Relaxed structures: WMoSe4

Shear strain was applied to WMoSe4 between [1-100] and [11-20]. The strain is the decrease of the right angle between them, in hundredths of a radian. Only the atoms relaxed in the strained cells.

WMoSe4 (P-6m2), +1.2% shear strain between [1-100] and [11-20], relaxed in PBE+D3(BJ) (VASP):
{"group": "Pm", "cell": {"a": 3.262, "b": 12.758, "c": 3.279, "beta": 119.48}, "sites": [["Mo", "1b", 0.6667, 0.5, 0.3336], ["Se", "2c", 0.3333, 0.3687, 0.6684], ["Se", "2c", 0.6667, 0.1322, 0.3316], ["W", "1a", 0.3333, 0, 0.6664]]}

WMoSe4 (P-6m2), +2.4% shear strain between [1-100] and [11-20], relaxed in PBE+D3(BJ) (VASP):
{"group": "Pm", "cell": {"a": 3.245, "b": 12.758, "c": 3.28, "beta": 118.97}, "sites": [["Mo", "1b", 0.6667, 0.5, 0.334], ["Se", "2c", 0.3333, 0.3687, 0.6701], ["Se", "2c", 0.6667, 0.1322, 0.3299], ["W", "1a", 0.3333, 0, 0.6661]]}

WMoSe4 (P-6m2), +3.6% shear strain between [1-100] and [11-20], relaxed in PBE+D3(BJ) (VASP):
{"group": "Pm", "cell": {"a": 3.228, "b": 12.758, "c": 3.28, "beta": 118.44}, "sites": [["Mo", "1b", 0.6667, 0.5, 0.3343], ["Se", "2c", 0.3331, 0.3687, 0.6719], ["Se", "2c", 0.6669, 0.1322, 0.3281], ["W", "1a", 0.3333, 0, 0.6657]]}
